Relaxed structures: Ni3AuSn2Sb

In Ni3AuSn2Sb, a fraction x of the Sb atoms was replaced by Bi. Every composition used one cell of 14 atoms with 2 of these sites, and the atoms and the lattice relaxed.

Ni3AuSn2Sb (P1), relaxed in r2SCAN:
14
Lattice="-2.0197 6.0018 0.016 -4.0419 -1.6498 4.9996 4.0395 -1.6489 4.9979" pbc="T T T"
Ni 0 -0.034 0.102
Ni 0 1.978 1.663
Ni -2.021 2.499 3.208
Sn -4.041 3.997 3.503
Sn -0.001 3.997 3.502
Au -0.001 0.8 4.069
Ni -0.001 -1.684 5.101
Sn -2.021 1.832 5.765
Sn 2.019 1.833 5.765
Sb -2.022 -1.313 6.732
Sb 2.019 -1.313 6.731
Ni -0.001 0.329 6.662
Ni -2.022 0.849 8.207
Au -0.002 -0.849 9.068

Ni3AuSn2Sb (P1), relaxed in PBEsol:
14
Lattice="-2.004 5.9563 0.0023 -4.0104 -1.6486 4.9801 4.0081 -1.6478 4.9785" pbc="T T T"
Ni 0 -0.024 0.102
Ni 0 1.976 1.652
Ni -2.005 2.456 3.198
Sn -4.01 3.968 3.486
Sn -0.001 3.969 3.485
Au -0.001 0.758 4.029
Ni -0.001 -1.673 5.081
Sn -2.006 1.817 5.74
Sn 2.004 1.817 5.739
Ni -0.001 0.327 6.631
Sb -2.006 -1.323 6.698
Sb 2.003 -1.322 6.697
Ni -2.006 0.808 8.177
Au -0.002 -0.891 9.008

Ni3AuSn2Sb (P1), relaxed in HSE06:
14
Lattice="-2.0102 5.9955 0.0154 -4.0158 -1.6461 4.9916 4.0162 -1.6491 4.991" pbc="T T T"
Ni -2.01 5.949 0.139
Ni -0.001 2.003 1.649
Ni -2.009 2.506 3.217
Sn -4.017 3.997 3.507
Sn -0.001 3.995 3.506
Au -0.001 0.75 4.025
Ni -2.01 4.302 5.13
Sn -2.008 1.824 5.753
Sn 2.008 1.822 5.753
Ni 0 0.355 6.64
Sb -2.009 -1.284 6.729
Sb 2.007 -1.285 6.728
Ni -2.009 0.859 8.208
Au -0.001 -0.898 9.016

Ni3AuSn2Sb (P1), relaxed in HISS:
14
Lattice="-1.9993 5.9742 0.0207 -3.9935 -1.6356 4.9645 3.9935 -1.6391 4.9633" pbc="T T T"
Ni -1.999 5.92 0.154
Ni -0.001 2.006 1.637
Ni -1.998 2.507 3.204
Sn -3.995 3.984 3.495
Sn -0.001 3.982 3.494
Au -0.002 0.742 3.994
Ni -1.999 4.283 5.118
Sn -1.997 1.814 5.721
Sn 1.996 1.812 5.72
Ni -0.001 0.369 6.601
Sb -1.998 -1.261 6.699
Sb 1.996 -1.263 6.698
Ni -1.998 0.87 8.168
Au -0.002 -0.896 8.958

Ni6Au2Sn4BiSb (P1), relaxed in PBEsol:
14
Lattice="-2.0205 5.9753 0.0206 -4.0541 -1.642 4.9966 4.0468 -1.6357 4.9928" pbc="T T T"
Ni -0.044 -0.007 0.065
Ni -0.027 2.008 1.662
Ni -2.054 2.465 3.22
Sn -0.005 3.88 3.55
Sn -4.042 4.015 3.511
Au -0.02 0.787 4.056
Ni 0.04 -1.657 5.068
Sn -2.019 1.836 5.779
Sn 2.014 1.846 5.753
Bi -2.03 -1.373 6.744
Sb 2.024 -1.287 6.711
Ni 0.024 0.372 6.657
Ni -1.993 0.858 8.213
Au 0.011 -0.832 9.06

Ni6Au2Sn4BiSb (P1), relaxed in HSE06:
14
Lattice="-2.0271 6.0117 0.034 -4.0599 -1.6384 5.0136 4.0537 -1.6367 5.0093" pbc="T T T"
Ni -2.075 5.979 0.124
Ni -0.029 2.038 1.664
Ni -2.058 2.514 3.244
Sn -4.05 4.038 3.53
Sn -0.006 3.911 3.57
Au -0.028 0.778 4.058
Ni -1.982 4.332 5.14
Sn -2.023 1.847 5.803
Sn 2.016 1.847 5.77
Sb 2.027 -1.25 6.749
Ni 0.024 0.4 6.673
Bi -2.034 -1.33 6.77
Ni -2 0.906 8.253
Au 0.015 -0.841 9.079

Ni6Au2Sn4BiSb (P1), relaxed in HISS:
14
Lattice="-2.0169 5.9912 0.0401 -4.0368 -1.6267 4.987 4.0311 -1.6267 4.9825" pbc="T T T"
Ni -2.066 5.948 0.141
Ni -0.029 2.043 1.654
Ni -2.046 2.517 3.232
Sn -4.029 4.024 3.517
Sn -0.006 3.901 3.56
Au -0.031 0.772 4.029
Ni -1.971 4.315 5.129
Sn 2.005 1.837 5.738
Sn -2.012 1.84 5.773
Ni 0.023 0.415 6.636
Bi -2.022 -1.306 6.737
Sb 2.015 -1.226 6.721
Ni -1.99 0.916 8.215
Au 0.018 -0.84 9.023

Ni3AuSn2Bi (P1), relaxed in r2SCAN:
14
Lattice="-2.0553 6.0535 0.0541 -4.1169 -1.6333 5.0311 4.1128 -1.6304 5.0287" pbc="T T T"
Ni -2.055 6.034 0.087
Ni 0.001 2.062 1.69
Ni -2.057 2.553 3.255
Sn -4.115 3.969 3.591
Sn 0 3.97 3.59
Au -0.001 0.873 4.131
Ni -2.057 4.402 5.117
Sn -2.059 1.885 5.821
Sn 2.056 1.887 5.82
Ni -0.001 0.43 6.72
Bi -2.059 -1.323 6.791
Bi 2.056 -1.321 6.79
Ni -2.059 0.921 8.285
Au -0.003 -0.759 9.161

Ni3AuSn2Bi (P1), relaxed in PBEsol:
14
Lattice="-2.0411 6.0001 0.0409 -4.0891 -1.6299 5.0109 4.0852 -1.6265 5.0089" pbc="T T T"
Ni 0 -0.004 0.031
Ni 0.001 2.052 1.676
Ni -2.043 2.507 3.242
Sn -4.087 3.932 3.578
Sn 0 3.934 3.577
Au 0 0.838 4.092
Ni -0.002 -1.632 5.041
Sn -2.045 1.869 5.796
Sn 2.043 1.87 5.795
Ni -0.001 0.424 6.686
Bi -2.045 -1.335 6.759
Bi 2.042 -1.334 6.758
Ni -2.045 0.879 8.252
Au -0.002 -0.791 9.102

Ni3AuSn2Bi (P1), relaxed in HSE06:
14
Lattice="-2.047 6.0332 0.0545 -4.0945 -1.6256 5.0334 4.0909 -1.6264 5.0302" pbc="T T T"
Ni -2.047 6.001 0.109
Ni 0 2.08 1.68
Ni -2.048 2.551 3.27
Sn -4.094 3.959 3.599
Sn -0.002 3.959 3.597
Au -0.003 0.829 4.102
Ni -2.049 4.375 5.141
Sn -2.049 1.876 5.825
Sn 2.044 1.876 5.824
Ni -0.002 0.454 6.712
Bi -2.048 -1.293 6.793
Bi 2.045 -1.293 6.791
Ni -2.05 0.925 8.302
Au -0.005 -0.797 9.134

Ni3AuSn2Bi (P1), relaxed in HISS:
14
Lattice="-2.037 6.0135 0.0617 -4.0706 -1.6127 5.0072 4.068 -1.6159 5.0041" pbc="T T T"
Ni -2.037 5.97 0.127
Ni -0.001 2.085 1.672
Ni -2.037 2.553 3.259
Sn -4.072 3.949 3.586
Sn -0.002 3.948 3.585
Au -0.003 0.823 4.075
Ni -2.038 4.356 5.132
Sn -2.037 1.871 5.796
Sn 2.032 1.869 5.794
Ni -0.002 0.47 6.678
Bi -2.036 -1.267 6.762
Bi 2.033 -1.268 6.76
Ni -2.039 0.939 8.265
Au -0.005 -0.791 9.081
